Crystal record: SrCaCu4Al6 (P6/mmm)

SrCaCu4Al6 was built from SrCu2Al3 (P6/mmm) by replacing 50% of the Sr by Ca in an ordered pattern.

How was it computed?
We optimised the atoms and lattice with plane-wave r2SCAN in VASP, keeping the symmetry. We then ran the hybrid HSE06 (VASP) and the hybrid HSEsol (VASP) on the result. For comparison we relaxed it with the machine-learned potential PET-OMAD-S.

Computing times, on virtual CPUs of a shared AMD EPYC server
Method | k-points | One run
r2SCAN (VASP) | 7×7×4 | not given
r2SCAN (GPAW) | 7×7×4 | 3.1 min on 8 CPUs
SCAN (VASP) | 7×7×4 | not given
HSE06 (VASP) | 6×6×4 | not given
HSEsol (VASP) | 6×6×4 | not given
PET-OMAD-S | n/a | under 1 s on 1 CPU
One run is the wall time to compute the 12-atom cell from scratch, at fixed geometry with those k-points, plus any analysis of its bands, orbitals and charges, which differs between methods. HSE06 (VASP) takes its exact exchange from every second k-point along each axis. HSEsol (VASP) takes its exact exchange from every second k-point along each axis.

HSE06 tends to make a metal's bands too wide and its moments too large, so a GGA is often nearer to measurement. HSEsol tends to make a metal's bands too wide and its moments too large, so a GGA is often nearer to measurement. HSEsol is HSE06's screened hybrid on PBEsol in place of PBE. The density of states is a broadened average over interpolated bands, and can be 20% or more from the value at the Fermi level itself.

Where are the atoms?
The crystal is hexagonal (P6/mmm). Its primitive cell in extended XYZ format, in Å:
12
Lattice="5.4348 0 0 -2.7174 4.7067 0 0 0 8.1685" pbc="T T T"
Al 2.717 0 2.02
Al 2.717 0 6.148
Al 1.359 2.353 2.02
Al 1.359 2.353 6.148
Al -1.359 2.353 2.02
Al -1.359 2.353 6.148
Cu 0 3.138 0
Cu 0 3.138 4.084
Cu 2.717 1.569 0
Cu 2.717 1.569 4.084
Ca 0 0 0
Sr 0 0 4.084

What does the calculation predict?
Property | Method and value
Formation energy (eV/atom) | r2SCAN gives −0.334, PET-OMAD-S gives −0.303
Volume per atom (Å³) | r2SCAN gives 17.41, PET-OMAD-S gives 17.19
Bulk modulus (GPa) | PET-OMAD-S gives 78
Density of states within 0.4 eV of E_F (states/eV per atom) | r2SCAN gives 0.30, HSE06 gives 0.22, HSEsol gives 0.22

It has no band gap in r2SCAN. It has none in HSE06 or HSEsol either. With 9×9×5 k-points in place of 7×7×4, r2SCAN gives a density of states within 0.4 eV of E_F of 0.26 states/eV per atom.

What is known of its stability?
At 0 K, PET-OMAD-S finds no imaginary vibration in a supercell of 48 atoms.